Cubic Ta3Li from first principles

Ta3Li was built from Ta3Au (Pm-3n) by replacing Au by Li.

We optimised the atoms and lattice with plane-wave PBEsol in GPAW, keeping the symmetry. For comparison we relaxed it with the machine-learned potential PET-OMat-S.

Computing times, on virtual CPUs of a shared server
Method | k-points | One run
PBEsol (GPAW) | 8×8×8 | 1.9 min on 2 CPUs
PET-OMat-S | n/a | 1 s on 1 CPU
One run is the wall time to compute the 8-atom cell from scratch, at fixed geometry with those k-points, plus any analysis of its bands, orbitals and charges, which differs between methods.

The density of states is a broadened average over interpolated bands, and can be 20% or more from the value at the Fermi level itself.

Property | PBEsol | PET-OMat-S
Formation energy (eV/atom) | 0.460 | 0.364
Volume per atom (Å³) | 16.77 | 17.20
Bulk modulus (GPa) | n/a | 132
Density of states at E_F (states/eV per atom) | 1.20 | n/a

It has no band gap in PBEsol, and the states at the Fermi level are mainly Ta d.

At 0 K, PET-OMat-S finds no imaginary vibration in a supercell of 64 atoms. In PBEsol it is unstable against its elements.

data_Ta3Li
_symmetry_space_group_name_H-M 'Pm-3n'
_symmetry_Int_Tables_number 223
_cell_length_a 5.119
_cell_length_b 5.119
_cell_length_c 5.119
_cell_angle_alpha 90
_cell_angle_beta 90
_cell_angle_gamma 90
loop_
_atom_site_label
_atom_site_fract_x
_atom_site_fract_y
_atom_site_fract_z
Ta1 0 0.5 0.25
Li1 0 0 0